Tetragonal Sc3Ag2In from first principles

This crystal was built from Sc3Pt2In (P4/mmm) by replacing Pt by Ag.

Method
VASP relaxed the cell in r2SCAN, with PBE PAW potentials (Sc_sv, Ag, In_d), a 450 eV cutoff, Gaussian smearing of 0.1 eV. That geometry also served for the hybrid HSE06 (VASP) and all-electron LDA+SOC (FLEUR). A copy was also relaxed with PBEsol (VASP).

Computing times, on virtual CPUs of a shared AMD EPYC server
Method | k-points | One run
r2SCAN (VASP) | 12×12×4 | not given
PBEsol (VASP) | 12×12×4 | not given
LDA+SOC (FLEUR) | 12×12×4 | 18 min on 6 CPUs
revTPSS (VASP) | 12×12×4 | not given
r2SCAN-L (VASP) | 12×12×4 | not given
HSE06 (VASP) | 10×10×4 | not given
One run is the wall time to compute the 6-atom cell from scratch, at fixed geometry with those k-points, plus any analysis of its bands, orbitals and charges, which differs between methods. HSE06 (VASP) takes its exact exchange from every second k-point along each axis.

HSE06 tends to make a metal's bands too wide and its moments too large, so a GGA is often nearer to measurement. The density of states is a broadened average over interpolated bands, and can be 20% or more from the value at the Fermi level itself.

Structure
Tetragonal, P4/mmm (No. 123), with a = 3.449 Å, c = 10.500 Å
Sc 1a (0, 0, 0), 2g (0, 0, 0.3202)
In 1d (1/2, 1/2, 1/2)
Ag 2h (1/2, 1/2, 0.1634)

Properties
Property | Method and value
Formation energy (eV/atom) | r2SCAN gives −0.384, PBEsol gives −0.373
Volume per atom (Å³) | r2SCAN gives 20.82, PBEsol gives 20.16
Bulk modulus (GPa) | r2SCAN gives 83, PBEsol gives 86
Density of states at E_F (states/eV per atom) | r2SCAN gives 0.72, HSE06 gives 0.49, PBEsol gives 0.89, LDA+SOC gives 0.94
Shear modulus (GPa) | r2SCAN gives 37, PBEsol gives 35
Debye temperature from elasticity (K) | r2SCAN gives 296, PBEsol gives 288
Highest phonon at Γ (cm⁻¹) | PBEsol gives 217

It has no band gap in r2SCAN, and the states at the Fermi level are mainly Sc d. It has none in HSE06 either.

Stability
At 0 K, PBEsol finds no imaginary vibration at the zone centre.